Crystal record: MgCdZn4O6 (Cm)

This crystal was derived from MgZn2O3 (Cmc21; itself made from ZnO by substitution) by rearranging the Mg and Zn atoms into a pattern of space group Cmc21, then replacing 50% of the Mg by Cd in an ordered pattern.

Structure relaxed by PBE in the program Quantum ESPRESSO. Also run on that structure: the hybrid HSE06@PBE (GPAW) and PBEsol+U (VASP; U = 5 eV on Zn d).

Computing times, on virtual CPUs of a shared server
Method | k-points | One run
PBE (Quantum ESPRESSO) | 7×5×7 | 3 min on 8 CPUs
PBEsol+U (VASP) | 7×5×7 | not given
r2SCAN (VASP) | 7×5×7 | not given
HSE06@PBE (GPAW) | 4×3×4 | not given
One run is the wall time to compute the 12-atom cell from scratch, at fixed geometry with those k-points, plus any analysis of its bands, orbitals and charges, which differs between methods.

Property | Method and value
Band gap (eV) | PBE gives 0.74, HSE06@PBE gives 2.29, PBEsol+U gives 0.92
Formation energy (eV/atom) | PBE gives −1.534
Volume per atom (Å³) | PBE gives 13.00
Harmonic-mean electron mass (m_e) | PBE gives 0.161, PBEsol+U gives 0.178
Harmonic-mean hole mass (m_e) | PBE gives 0.51, PBEsol+U gives 0.66

In PBE the gap is direct; the valence edge is mainly O p; the conduction edge is mainly Zn s and O s.

At 0 K, the machine-learned potential SevenNet-0 finds no imaginary vibration in a supercell of 48 atoms. Its PBE energy of mixing from MgZn2O3 and CdZn2O3 in the Cmc21 structure is +10 meV/atom.

data_MgCdZn4O6
_symmetry_space_group_name_H-M 'Cm'
_symmetry_Int_Tables_number 8
_cell_length_a 17.466
_cell_length_b 3.332
_cell_length_c 5.36
_cell_angle_alpha 90
_cell_angle_beta 90.3
_cell_angle_gamma 90
loop_
_atom_site_label
_atom_site_fract_x
_atom_site_fract_y
_atom_site_fract_z
O1 0.8989 0 0.3733
O2 0.7779 0 0.9167
O3 0.5545 0 0.3739
O4 0.4454 0 0.8788
O5 0.2094 0 0.3677
O6 0.1075 0 0.8794
Cd1 0.7793 0 0.499
Zn1 0.2172 0 0.9987
Zn2 0.891 0 0.9983
Mg1 0.5553 0 0.9996
Zn3 0.4481 0 0.5029
Zn4 0.1051 0 0.5035